Crystal record: Au3VO4 (C2/c)

The starting structure is that of Ag3VO4 (C2/c), with Ag replaced by Au.

Method
VASP relaxed the atoms and the lattice in PBE+U, with PBE PAW potentials (O, V_pv, Au), a 520 eV cutoff, Gaussian smearing of 0.05 eV, U = 3.25 eV on V d and 4×4×3 k-points along the computed cell's own vectors. r2SCAN was run once at that geometry, with no U, from the same starting spins. The spins are collinear and spin–orbit coupling is left out, so no moment has an orbital part. An atom's moment is the part within a sphere round it, so the atoms' moments needn't add up to the cell's.

Computing times, on virtual CPUs of a shared server
Method | k-points | Work | Runs | Total CPU time
PBE+U (VASP) | 4×4×3 | 1 cell of 16 atoms, relaxed | 7 | 1.9 h
r2SCAN (VASP) | 4×4×3 | 1 cell of 16 atoms, fixed geometry | 1 | 49 min
A total includes any relaxation, mostly from another method's geometry, and further runs for band edges, spin states, other properties or references, whose cells and meshes can differ.

The atoms moved far, or the cell changed much in shape, as it relaxed. So its bonds may not be those of the starting structure. The PBE+U formation energy is against the pure elements, each relaxed by the same method but with no U on V. It includes the fitted corrections of Wang et al. (2021) that the Materials Project uses: −0.687 eV for each O and −1.700 eV for each V. In a test on known compounds, such values lay typically 0.05 eV per atom from measured enthalpies, and over 0.18 in one case of ten. It doesn't show whether the crystal is stable against other compounds.

Results
Property | Method and value
Net spin moment of the 16-atom cell | PBE+U gives 0.00 μB, r2SCAN gives 0.01 μB
Formation energy | PBE+U gives −1.047 eV/atom
Volume | PBE+U gives 18.85 Å³ per atom

In PBE+U the state given has no atom with a moment of 0.1 μB or more, and a gap at the computed k-points. Its spins started with sizes of 3 μB on V. The crystal was first relaxed from a start with parallel spins, and one other pattern of signs was then tried at that geometry. That ended with much the same moments as the first. An order that wasn't tried may lie lower. The relaxation kept the symmetry of the atoms and their starting spins. Any distortions of under 0.02 Å were then averaged out.

Structure
The crystal is monoclinic (C2/c). Its 16-atom cell in JSON:
{"lattice_angstrom": [[5.8124, -3.0895, 0.0411], [5.8124, 3.0895, 0.0411], [-4.9066, 0.0, 8.3632]], "species": ["O", "O", "O", "O", "O", "O", "O", "O", "V", "V", "Au", "Au", "Au", "Au", "Au", "Au"], "fractional": [[0.7041, 0.1058, 0.8098], [0.8942, 0.2959, 0.6902], [0.2959, 0.8942, 0.1902], [0.1058, 0.7041, 0.3098], [0.4447, 0.3516, 0.0968], [0.5553, 0.6484, 0.9032], [0.6484, 0.5553, 0.4032], [0.3516, 0.4447, 0.5968], [0.3758, 0.6242, 0.25], [0.6242, 0.3758, 0.75], [0.8255, 0.6801, 0.105], [0.6801, 0.8255, 0.605], [0.1745, 0.3199, 0.895], [0.3199, 0.1745, 0.395], [0.0, 0.0, 0.0], [0.0, 0.0, 0.5]]}

Spin moments in μB, in the same order of atoms:
PBE+U: 0.00 0.00 0.00 0.00 0.00 0.00 0.00 0.00 0.00 0.00 0.00 0.00 0.00 0.00 0.00 0.00
r2SCAN: 0.00 0.00 0.00 0.00 0.00 0.00 0.00 0.00 0.00 0.00 0.00 0.00 0.00 0.00 0.00 0.00